Hexagonal YNiPb from first principles

YNiPb was built from CeCuPb (P63/mmc) by replacing Ce by Y, then replacing Cu by Ni.

Structure relaxed by r2SCAN in our DFT code. Relaxed separately: the hybrid HSE06 (our DFT code), PBEsol (our DFT code) and the machine-learned potential SevenNet-0.

Computing times, on virtual CPUs of a shared AMD EPYC server
Method | k-points | One run
r2SCAN (our DFT code) | 9×9×5 | 44 s on 1 CPU
r2SCAN (VASP) | 9×9×5 | not given
PBEsol (our DFT code) | 9×9×5 | 30 s on 1 CPU
r2SCAN+rVV10 (our DFT code) | 9×9×5 | 84 s on 1 CPU
HSE06 (our DFT code) | 7×7×4 | 49 s on 4 CPUs
HSE12s+SOC (our DFT code) | 7×7×4 | 2.7 min on 12 CPUs
SevenNet-0 | n/a | under 1 s on 1 CPU
One run is the wall time to compute the 6-atom cell from scratch, at fixed geometry with those k-points, plus any analysis of its bands, orbitals and charges, which differs between methods.

A machine-learned potential finds that this structure, once disturbed, distorts and gains at least 36 meV per atom. The properties listed below are for a state with no moment on Ni. HSE06 tends to make a metal's bands too wide and its moments too large, so a GGA is often nearer to measurement. The density of states is a broadened average over interpolated bands, and can be 20% or more from the value at the Fermi level itself.

The crystal is hexagonal (P63/mmc). Its primitive cell in POSCAR format:
YNiPb
1.0
4.5528 0 0
-2.2764 3.9428 0
0 0 7.118
Ni Y Pb
2 2 2
Direct
0.3333 0.6667 0.25
0.6667 0.3333 0.75
0 0 0
0 0 0.5
0.3333 0.6667 0.75
0.6667 0.3333 0.25

Property | r2SCAN | HSE06 | PBEsol | SevenNet-0
Formation energy (eV/atom) | −0.470 | −0.512 | −0.438 | −0.408
Volume per atom (Å³) | 21.30 | 21.19 | 20.65 | 22.17
Bulk modulus (GPa) | n/a | 86 | 90 | 76
Density of states at E_F (states/eV per atom) | 0.51 | 0.48 | 0.54 | n/a
Shear modulus (GPa) | n/a | 37 | 38 | 18
Debye temperature from elasticity (K) | n/a | 241 | 243 | 173

It has no band gap in r2SCAN, and the states at the Fermi level are mainly Ni d and Y d. It has none in HSE06 or HSE12s+SOC either. r2SCAN-L in the program VASP has no result, as it failed a test of convergence.

A sample of this composition has been made, with a cell that fits Pnma (Höting et al., 2014).

At 0 K, PBEsol finds it unstable, with imaginary vibration at the zone centre (down to 48i cm⁻¹).